Relaxed structures: HfNb2TiO8

In HfNb2TiO8, one O atom in 16 (site 1 of 8) was replaced by N, F or Se. All runs used one cell of 24 atoms, in which the atoms and the lattice relaxed.

HfNb2TiO8 (Pm), relaxed in HSE06:
{"group": "Pm", "cell": {"a": 6.537, "b": 3.991, "c": 8.319, "beta": 90.01}, "sites": [["Hf", "1a", 0, 0, 0.6533], ["Nb", "1a", 0.5, 0, 0.8929], ["Nb", "1b", 0, 0.5, 0.3371], ["O", "1a", 0.0003, 0, 0.3966], ["O", "1a", 0.2425, 0, 0.7828], ["O", "1a", 0.5002, 0, 0.1293], ["O", "1a", 0.7575, 0, 0.7827], ["O", "1b", 0.2288, 0.5, 0.2167], ["O", "1b", 0.5001, 0.5, 0.8894], ["O", "1b", 0.7708, 0.5, 0.2172], ["O", "1b", 0.9999, 0.5, 0.5808], ["Ti", "1b", 0.4999, 0.5, 0.1213]]}

N substituting for O (site 1 of 8) in HfNb2TiO8 (Pm), 1 in 16, relaxed in r2SCAN:
24
Lattice="6.4338 4.0042 0.0159 -6.4338 4.0042 -0.0159 0.0219 4.0042 8.6167" pbc="T T T"
O -3.187 4.028 0.986
O 3.247 3.981 1.002
Ti 3.215 6.006 1.007
Ti -3.185 6.006 1.141
O -1.506 2.002 1.942
O 1.524 2.002 1.94
O 1.491 6.006 1.867
O -1.538 6.006 2.067
Nb 0.002 2.002 2.955
Nb 0.04 6.006 2.977
O 0.04 4.005 3.451
O 0.04 8.007 3.451
O 0.057 6.006 5.008
O 0.116 10.01 4.994
Hf -0.006 3.996 5.582
Hf -0.006 8.017 5.582
O 4.777 7.913 6.52
O -1.657 8.104 6.504
O 1.488 7.94 6.825
O -4.946 8.076 6.809
N -3.077 6.006 7.577
Nb -3.245 7.918 7.626
Nb 3.188 8.099 7.642
O 3.389 6.006 7.946

N substituting for O (site 1 of 8) in HfNb2TiO8 (Pm), 1 in 16, relaxed in PBEsol:
24
Lattice="6.4073 3.9905 0.0176 -6.4073 3.9905 -0.0176 0.0241 3.9905 8.6078" pbc="T T T"
O -3.183 4.009 0.999
O 3.224 3.972 1.017
Ti 3.198 5.986 1.02
Ti -3.181 5.986 1.115
O 1.503 1.995 1.916
O 1.484 5.986 1.872
O -1.516 1.995 1.956
O -1.54 5.986 2.054
Nb 0 1.995 2.956
Nb 0.029 5.986 2.976
O 0.038 3.991 3.44
O 0.038 7.981 3.44
O 0.067 5.986 4.999
O 0.113 9.976 4.988
Hf 0.001 3.984 5.57
Hf 0.001 7.988 5.57
O 4.765 7.909 6.52
O -1.643 8.053 6.502
O 1.497 7.919 6.809
O -4.91 8.043 6.791
N -3.06 5.986 7.601
Nb -3.225 7.901 7.629
Nb 3.182 8.061 7.647
O 3.405 5.986 7.907

F substituting for O (site 1 of 8) in HfNb2TiO8 (Pm), 1 in 16, relaxed in r2SCAN:
24
Lattice="6.3959 4.046 0.0006 -6.3959 4.046 -0.0006 -0.0006 4.046 8.7617" pbc="T T T"
O -3.201 3.942 0.882
O 3.195 4.15 0.882
Ti -3.201 6.069 0.938
Ti 3.195 6.069 1.377
O 1.485 2.023 1.872
O -1.492 6.069 1.873
O 1.634 6.069 2.29
O 4.755 6.069 2.293
Nb 0.071 2.023 3.053
Nb -0.077 6.069 3.053
O -0.003 4.046 3.534
O -0.003 8.092 3.534
O -0.045 6.069 5.089
O 0.043 10.115 5.089
Hf 0.002 4.046 5.625
Hf 0.002 8.092 5.625
O -4.821 8.041 6.737
O -1.564 8.04 6.748
O 1.575 8.143 6.738
O 4.832 8.144 6.749
O 3.2 6.069 7.663
Nb 3.2 7.971 7.73
Nb -3.196 8.213 7.73
F -3.199 6.069 8.037

F substituting for O (site 1 of 8) in HfNb2TiO8 (Pm), 1 in 16, relaxed in PBEsol:
24
Lattice="6.3688 4.0355 0.0005 -6.3688 4.0355 -0.0005 -0.0007 4.0355 8.7429" pbc="T T T"
O -3.188 3.937 0.89
O 3.181 4.134 0.89
Ti -3.187 6.053 0.938
Ti 3.181 6.053 1.362
O 1.489 2.018 1.877
O -1.497 6.053 1.879
O 1.622 6.053 2.277
O 4.739 6.053 2.279
Nb 0.07 2.018 3.052
Nb -0.077 6.053 3.053
O -0.004 4.036 3.514
O -0.004 8.071 3.514
O -0.051 6.053 5.077
O 0.05 10.089 5.077
Hf 0.002 4.036 5.607
Hf 0.002 8.071 5.607
O -4.799 8.027 6.722
O -1.557 8.027 6.734
O 1.569 8.115 6.723
O 4.812 8.115 6.735
O 3.187 6.053 7.654
Nb 3.187 7.951 7.719
Nb -3.182 8.191 7.718
F -3.183 6.053 8.017

F substituting for O (site 1 of 8) in HfNb2TiO8 (Pm), 1 in 16, relaxed in HSE06:
24
Lattice="6.3547 4.0285 0.0006 -6.3547 4.0285 -0.0006 -0.0006 4.0285 8.7993" pbc="T T T"
O -3.179 3.912 0.882
O 3.176 4.145 0.883
Ti -3.179 6.043 0.928
Ti 3.176 6.043 1.381
O 1.455 2.014 1.89
O -1.459 6.043 1.891
O 1.634 6.043 2.299
O 4.717 6.043 2.301
Nb 0.068 2.014 3.068
Nb -0.071 6.043 3.068
O -0.002 4.029 3.55
O -0.002 8.057 3.55
O -0.055 6.043 5.09
O 0.056 10.071 5.089
Hf 0.001 4.029 5.651
Hf 0.001 8.057 5.651
O -4.787 8.019 6.766
O -1.563 8.019 6.771
O 1.568 8.095 6.767
O 4.792 8.095 6.771
O 3.178 6.043 7.705
Nb 3.178 7.929 7.78
Nb -3.177 8.185 7.779
F -3.176 6.043 8.081

Se substituting for O (site 1 of 8) in HfNb2TiO8 (Pm), 1 in 16, relaxed in r2SCAN:
24
Lattice="5.9637 3.8452 -0.0331 -5.9637 3.8452 0.0331 -0.0458 3.8452 9.4585" pbc="T T T"
O 2.676 3.83 0.845
O -3.288 3.86 0.878
Ti 2.932 5.768 1.057
Ti -3.07 5.768 1.228
O 1.37 1.923 2.32
O -1.554 5.768 2.284
O 1.393 5.768 2.321
O 4.365 5.768 2.348
Nb -0.094 1.923 3.386
Nb -0.047 5.768 3.374
O -0.134 3.853 3.945
O -0.134 7.682 3.945
O 0.208 9.613 5.417
O 0.129 5.768 5.468
Hf -0.112 3.825 6.115
Hf -0.112 7.711 6.115
O 4.082 7.378 6.687
O -1.881 8.002 6.72
O -4.628 7.403 7.5
O 1.336 7.978 7.467
Nb -2.991 7.602 8.327
Nb 2.972 7.779 8.294
Se -1.138 5.768 8.657
O 3.133 5.768 8.771

Se substituting for O (site 1 of 8) in HfNb2TiO8 (Pm), 1 in 16, relaxed in PBEsol:
24
Lattice="5.9754 3.8373 -0.0187 -5.9754 3.8373 0.0187 -0.0234 3.8373 9.3681" pbc="T T T"
O 2.773 3.841 0.843
O -3.203 3.834 0.861
Ti 2.995 5.756 1.111
Ti -3.024 5.756 1.213
O -1.472 5.756 2.208
O -1.489 1.919 2.295
O 1.487 5.756 2.329
O -4.491 5.756 2.371
Nb 0.001 5.756 3.344
Nb -0.024 1.919 3.375
O -0.083 3.844 3.922
O -0.083 7.668 3.922
O 0.095 5.756 5.423
O 0.165 9.593 5.409
Hf -0.162 3.828 6.079
Hf -0.162 7.684 6.079
O 4.015 7.343 6.606
O -1.96 8.007 6.625
O 1.278 7.964 7.435
O -4.697 7.386 7.453
Nb -3.033 7.588 8.216
Nb 2.942 7.761 8.197
Se -1.17 5.756 8.465
O 3.045 5.756 8.655

Se substituting for O (site 1 of 8) in HfNb2TiO8 (Pm), 1 in 16, relaxed in HSE06:
24
Lattice="5.987 3.8513 -0.0367 -5.987 3.8513 0.0367 -0.0521 3.8513 9.3765" pbc="T T T"
O 2.682 3.812 0.904
O -3.305 3.891 0.941
Ti 2.921 5.777 0.977
Ti -3.117 5.777 1.215
O 1.232 1.926 2.172
O 1.274 5.777 2.217
O -1.65 5.777 2.345
O 4.286 5.777 2.409
Nb -0.148 1.926 3.314
Nb -0.09 5.777 3.322
O -0.164 3.862 3.866
O -0.164 7.691 3.866
O 0.244 9.628 5.315
O 0.163 5.777 5.386
Hf -0.058 3.823 6.043
Hf -0.058 7.731 6.043
O 4.198 7.415 6.678
O -1.789 7.99 6.715
O -4.58 7.446 7.418
O 1.407 7.959 7.382
Nb -2.976 7.619 8.299
Nb 3.011 7.786 8.262
Se -1.183 5.777 8.648
O 3.229 5.777 8.745
